Crystal record: BaCo2TiO6 (R3)

BaCo2TiO6 was built from BaFe2TiO6 (R32; itself made from LaAlO3 by substitution) by replacing Fe by Co.

How was it computed?
We optimised the atoms and lattice with plane-wave PBE in VASP, keeping the symmetry.

Computing times, on virtual CPUs of a shared server
Method | k-points | One run
PBE (VASP) | 7×7×7 | 4.1 min on 4 CPUs
One run is the wall time to compute the 10-atom cell from scratch, at fixed geometry with those k-points, plus any analysis of its bands, orbitals and charges, which differs between methods.

The density of states is a broadened average over interpolated bands, and can be 20% or more from the value at the Fermi level itself. PBE often misses the gap of magnetic compounds like this one. Bulk BaCo2TiO6 was computed with one antiparallel order, which can lower its symmetry. At its relaxed geometry under PBE, the parallel order ends within 15 meV per magnetic atom, so the true order is left open.

What does the calculation predict?
Formation energy (eV/atom): PBE gives −1.821
Spin moment per atom (μB): PBE gives 0.21
Volume per atom (Å³): PBE gives 11.73
Density of states at E_F (states/eV per atom): PBE gives 0.65

It has no band gap in PBE, and the states at the Fermi level are mainly Co d and O p. The machine-learned potential SevenNet-0 has no result, as it relaxes the crystal to another structure.

Where are the atoms?
The crystal is trigonal (R3). Its primitive cell in POSCAR format:
BaCo2TiO6
1.0
0 3.0378 -4.894
2.6308 -1.5189 -4.894
-2.6308 -1.5189 -4.894
O Ti Co Ba
6 1 2 1
Direct
0.6472 0.0046 0.3548
0.3548 0.6472 0.0046
0.0046 0.3548 0.6472
0.9886 0.5361 0.043
0.5361 0.043 0.9886
0.043 0.9886 0.5361
0.9461 0.9461 0.9461
0.2601 0.2601 0.2601
0.7332 0.7332 0.7332
0.4863 0.4863 0.4863